Hexagonal BaGa2O4 from first principles

This crystal was built from BaAl2O4 (P6322) by replacing Al by Ga.

How was it computed?
HSE06: hybrid DFT (our DFT code), gave the structure
r2SCAN: meta-GGA DFT (our DFT code), relaxed for itself
SevenNet-0+D3(BJ): machine-learned potential, relaxed for itself
LAK: meta-GGA DFT (VASP), at the HSE06 geometry

Computing times, on virtual CPUs of a shared AMD EPYC server
Method | k-points | One run
HSE06 (our DFT code) | 5×5×3 | 2.2 min on 2 CPUs
HSE06 (VASP) | 3×3×2 | not given
r2SCAN (our DFT code) | 5×5×3 | 53 s on 1 CPU
LAK (VASP) | 5×5×3 | not given
M08-SO (VASP) | 3×3×2 | not given
HSE06+BSE (VASP) | 5×5×3 | not given
SevenNet-0+D3(BJ) | n/a | under 1 s on 1 CPU
One run is the wall time to compute the 14-atom cell from scratch, at fixed geometry with those k-points, plus any analysis of its bands, orbitals and charges, which differs between methods. Semilocal runs correct the energies, forces and stresses of HSE06 (VASP) for a coarse k-mesh, and a single run's time leaves them out. The time of a method with +BSE in its name includes its semilocal bands and screening, but not the run whose gap it borrows.

A machine-learned potential finds that this structure, once disturbed, distorts and gains at least 22 meV per atom.

Where are the atoms?
data_BaGa2O4
_symmetry_space_group_name_H-M 'P6322'
_symmetry_Int_Tables_number 182
_cell_length_a 5.328
_cell_length_b 5.328
_cell_length_c 9.119
_cell_angle_alpha 90
_cell_angle_beta 90
_cell_angle_gamma 120
loop_
_atom_site_label
_atom_site_fract_x
_atom_site_fract_y
_atom_site_fract_z
O1 0.3333 0.6667 0.25
O2 0 0.6665 0
Ga1 0.3333 0.6667 0.0503
Ba1 0 0 0.25

Ga has 4 O at 1.82 to 1.83 Å.

What does the calculation predict?
Band gap (eV): HSE06 gives 4.80, r2SCAN gives 3.72, LAK gives 3.68
Formation energy (eV/atom): HSE06 gives −2.293, r2SCAN gives −2.426, SevenNet-0+D3(BJ) gives −2.287
Volume per atom (Å³): HSE06 gives 16.01, r2SCAN gives 15.93, SevenNet-0+D3(BJ) gives 16.21
Harmonic-mean electron mass (m_e): r2SCAN gives 0.380

In HSE06 the gap is direct; the valence edge is mainly O p; the conduction edge is mainly O s and Ga s. M08-SO typically makes a semiconductor's gap 1.7 eV too wide. The hybrid M08-SO in the program VASP disagrees on the band gap, giving 6.96 eV. Excitons were added by the Bethe-Salpeter equation (HSE06+BSE, in VASP), on PBEsol bands moved rigidly to the gap of HSE06. The equation's k-mesh and limited bands can put its refractive index 5% off, or 10% near the absorption edge. HSE06's gap is often 1 to 3 eV too narrow in a wide-gap crystal, and about 1 eV in a thin film, which puts the excitons too low by as much, and an index up to 15% too high. In HSE06+BSE, the mean refractive index at 589 nm is 1.91.

What is known of its stability?
At 0 K, PBEsol in our DFT code finds it unstable, with imaginary vibration at the zone centre (down to 94i cm⁻¹).